Relaxed structures: MgCd2ZnSe4

One point defect at a time was put into MgCd2ZnSe4: Mg-on-Zn antisite; Cd vacancy (site 2 of 2). The perfect cell has 32 atoms. Its lattice was held, and the atoms relaxed.

A neutral Mg-on-Zn antisite in MgCd2ZnSe4 (I-4), 32-atom cell, relaxed in PBE (VASP):
{"group": "I-4", "cell": {"a": 8.534, "c": 24.071}, "sites": [["Cd", "4e", 0, 0, 0.2481], ["Cd", "4f", 0, 0.5, 0.5002], ["Cd", "8g", 0.2478, 0.248, 0.3742], ["Mg", "2a", 0, 0, 0], ["Mg", "8g", 0.2473, 0.2482, 0.6259], ["Se", "8g", 0.0061, 0.2617, 0.6903], ["Se", "8g", 0.0066, 0.2653, 0.1885], ["Se", "8g", 0.0066, 0.7637, 0.4391], ["Se", "8g", 0.0068, 0.7573, 0.9366], ["Zn", "2b", 0, 0, 0.5], ["Zn", "2c", 0, 0.5, 0.25], ["Zn", "2d", 0, 0.5, 0.75]]}

A neutral Cd vacancy (site 2 of 2) in MgCd2ZnSe4 (I-4), 32-atom cell, spin-polarized, relaxed in PBE (VASP):
{"group": "I-4", "cell": {"a": 8.534, "c": 24.071}, "sites": [["Cd", "2a", 0, 0, 0], ["Cd", "2c", 0, 0.5, 0.25], ["Cd", "2d", 0, 0.5, 0.75], ["Cd", "8g", 0.2434, 0.7501, 0.3768], ["Mg", "8g", 0.2452, 0.2507, 0.3764], ["Se", "8g", 0.0054, 0.7632, 0.1887], ["Se", "8g", 0.0058, 0.2625, 0.938], ["Se", "8g", 0.0058, 0.2651, 0.4422], ["Se", "8g", 0.0061, 0.7642, 0.6886], ["Zn", "4e", 0, 0, 0.2499], ["Zn", "4f", 0, 0.5, 0.5016]]}
